Relaxed structures: BaSe

Hydrostatic pressure was applied to BaSe. The atoms and the lattice relaxed at each pressure.

BaSe (Fm-3m), at 0.5 GPa, relaxed in AM05 (Quantum ESPRESSO):
{"group": "Fm-3m", "cell": {"a": 6.57}, "sites": [["Ba", "4a", 0, 0, 0], ["Se", "4b", 0, 0, 0.5]]}

BaSe (Fm-3m), at 0.5 GPa, relaxed in PW91 (SIESTA):
{"group": "Fm-3m", "cell": {"a": 6.633}, "sites": [["Ba", "4a", 0, 0, 0], ["Se", "4b", 0, 0, 0.5]]}

BaSe (Fm-3m), at 1 GPa, relaxed in AM05 (Quantum ESPRESSO):
{"group": "Fm-3m", "cell": {"a": 6.544}, "sites": [["Ba", "4a", 0, 0, 0], ["Se", "4b", 0, 0, 0.5]]}

BaSe (Fm-3m), at 1 GPa, relaxed in PW91 (SIESTA):
{"group": "Fm-3m", "cell": {"a": 6.607}, "sites": [["Ba", "4a", 0, 0, 0], ["Se", "4b", 0, 0, 0.5]]}

BaSe (Fm-3m), at 2 GPa, relaxed in AM05 (Quantum ESPRESSO):
{"group": "Fm-3m", "cell": {"a": 6.494}, "sites": [["Ba", "4a", 0, 0, 0], ["Se", "4b", 0, 0, 0.5]]}

BaSe (Fm-3m), at 2 GPa, relaxed in r2SCAN (VASP):
{"group": "Fm-3m", "cell": {"a": 6.543}, "sites": [["Ba", "4a", 0, 0, 0], ["Se", "4b", 0, 0, 0.5]]}

BaSe (Fm-3m), at 2 GPa, relaxed in PW91 (SIESTA):
{"group": "Fm-3m", "cell": {"a": 6.557}, "sites": [["Ba", "4a", 0, 0, 0], ["Se", "4b", 0, 0, 0.5]]}
